KCoMnF6 (Imma)

The starting structure is that of RbMgAlF6 (Imma), with Al replaced by Co, Rb replaced by K, and Mg replaced by Mn.

VASP relaxed the atoms and the lattice in PBE+U, with PBE PAW potentials (F, K_sv, Mn_pv, Co), a 520 eV cutoff, Gaussian smearing of 0.05 eV, U = 3.9 eV on Mn d, U = 3.32 eV on Co d and 4×4×4 k-points along the computed cell's own vectors. r2SCAN was run once at that geometry, with no U, from the same starting spins. The spins are collinear and spin–orbit coupling is left out, so no moment has an orbital part. An atom's moment is the part within a sphere round it, so the atoms' moments needn't add up to the cell's. In a test, such moments on V to Ni lay typically 0.2 to 0.4 μB from measured ordered moments. In a test, a search of spin orders like the one below ended with antiparallel spins for three in four known antiferromagnets, and with parallel ones for seven in eight ferromagnets.

Computing times, on virtual CPUs of a shared server
Method | k-points | Work | Runs | Total CPU time
PBE+U (VASP) | 4×4×4 | 1 cell of 18 atoms, relaxed | 12 | 14 h
r2SCAN (VASP) | 4×4×4 | 1 cell of 18 atoms, fixed geometry | 1 | 2.1 h
A total includes any relaxation, mostly from another method's geometry, and further runs for band edges, spin states, other properties or references, whose cells and meshes can differ.

A machine-learned potential finds that the relaxed structure, once disturbed, distorts and gains about 6 meV per atom or more. The PBE+U formation energy is against the pure elements, each relaxed by the same method but with no U on Mn or Co. It includes the fitted corrections of Wang et al. (2021) that the Materials Project uses: −0.462 eV for each F, −1.668 eV for each Mn and −1.638 eV for each Co. In a test on known compounds, such values lay typically 0.05 eV per atom from measured enthalpies, and over 0.18 in one case of ten. It doesn't show whether the crystal is stable against other compounds.

Net spin moment of the 18-atom cell: PBE+U gives 14.00 μB, r2SCAN gives 14.00 μB
Formation energy: PBE+U gives −2.725 eV/atom
Volume: PBE+U gives 15.88 Å³ per atom

In PBE+U the state given has parallel spins, and a gap at the computed k-points. Its spins started with sizes of 5 μB on Mn and 4 μB on Co. The crystal was first relaxed from a start with parallel spins, and two other patterns of signs were then tried at that geometry. The first state is the one given. The nearest other had antiparallel spins that don't cancel, with a net moment of 6.00 μB for this cell, and lay 2 meV per atom of Co or Mn above it. So small a difference leaves the true order open. The same was done from low starting moments on Co, which ended 123 meV per atom higher, with up to 0.9 μB on Co. The relaxation kept the symmetry of the atoms and their starting spins. Any distortions of under 0.02 Å were then averaged out.

The crystal is orthorhombic (Imma). Its 18-atom cell in POSCAR format:
KCoMnF6
1.0
-3.6369 3.8877 5.0547
3.6369 -3.8877 5.0547
3.6369 3.8877 -5.0547
F K Mn Co
12 2 2 2
Direct
0.084 0.834 0.25
0.666 0.416 0.25
0.0701 0.8119 0.6361
0.6759 0.4341 0.8639
0.6759 0.8119 0.2418
0.0701 0.4341 0.2582
0.916 0.166 0.75
0.334 0.584 0.75
0.9299 0.1881 0.3639
0.3241 0.5659 0.1361
0.3241 0.1881 0.7582
0.9299 0.5659 0.7418
0.6273 0.8773 0.75
0.3727 0.1227 0.25
0.5 0.5 0
0 0.5 0.5
0 0.5 0
0 0 0.5

Spin moments in μB, in the same order of atoms:
PBE+U: 0.05 0.09 0.02 0.02 0.02 0.02 0.05 0.09 0.02 0.02 0.02 0.02 0.00 0.00 3.88 3.88 2.78 2.78
r2SCAN: 0.07 0.11 0.03 0.03 0.03 0.03 0.07 0.11 0.03 0.03 0.03 0.03 0.00 0.00 3.82 3.82 2.72 2.72